Relaxed structures: Al2BP2As

In Al2BP2As, every Al atom was replaced by Ga or In. Each began in the structure of Al2BP2As, and the atoms and the lattice relaxed within its symmetry.

Al2BP2As (I-4m2), relaxed in WC (GPAW):
{"group": "I-4m2", "cell": {"a": 3.642, "c": 16.283}, "sites": [["Al", "4e", 0, 0, 0.3446], ["As", "2c", 0, 0.5, 0.25], ["B", "2a", 0, 0, 0], ["P", "4f", 0, 0.5, 0.5651]]}

Ga2BP2As (I-4m2), relaxed in PBEsol (VASP):
{"group": "I-4m2", "cell": {"a": 3.64, "c": 16.041}, "sites": [["As", "2c", 0, 0.5, 0.25], ["B", "2a", 0, 0, 0], ["Ga", "4e", 0, 0, 0.3449], ["P", "4f", 0, 0.5, 0.5655]]}

Ga2BP2As (I-4m2), relaxed in WC (GPAW):
{"group": "I-4m2", "cell": {"a": 3.656, "c": 16.168}, "sites": [["As", "2c", 0, 0.5, 0.25], ["B", "2a", 0, 0, 0], ["Ga", "4e", 0, 0, 0.3449], ["P", "4f", 0, 0.5, 0.5646]]}

In2BP2As (I-4m2), relaxed in r2SCAN (VASP):
{"group": "I-4m2", "cell": {"a": 3.814, "c": 17.47}, "sites": [["As", "2c", 0, 0.5, 0.25], ["B", "2a", 0, 0, 0], ["In", "4e", 0, 0, 0.3474], ["P", "4f", 0, 0.5, 0.5589]]}

In2BP2As (I-4m2), relaxed in WC (GPAW):
{"group": "I-4m2", "cell": {"a": 3.788, "c": 17.385}, "sites": [["As", "2c", 0, 0.5, 0.25], ["B", "2a", 0, 0, 0], ["In", "4e", 0, 0, 0.3483], ["P", "4f", 0, 0.5, 0.5575]]}

Ga2BP2As (I-4m2), held on the lattice of Al2BP2As, relaxed in r2SCAN (VASP):
{"group": "I-4m2", "cell": {"a": 3.654, "c": 16.242}, "sites": [["As", "2c", 0, 0.5, 0.25], ["B", "2a", 0, 0, 0], ["Ga", "4e", 0, 0, 0.3443], ["P", "4f", 0, 0.5, 0.5664]]}

Ga2BP2As (I-4m2), held on the lattice of Al2BP2As, relaxed in PBEsol (VASP):
{"group": "I-4m2", "cell": {"a": 3.638, "c": 16.279}, "sites": [["As", "2c", 0, 0.5, 0.25], ["B", "2a", 0, 0, 0], ["Ga", "4e", 0, 0, 0.3448], ["P", "4f", 0, 0.5, 0.5655]]}

Ga2BP2As (I-4m2), held on the lattice of Al2BP2As, relaxed in WC (GPAW):
{"group": "I-4m2", "cell": {"a": 3.643, "c": 16.271}, "sites": [["As", "2c", 0, 0.5, 0.25], ["B", "2a", 0, 0, 0], ["Ga", "4e", 0, 0, 0.3449], ["P", "4f", 0, 0.5, 0.5646]]}
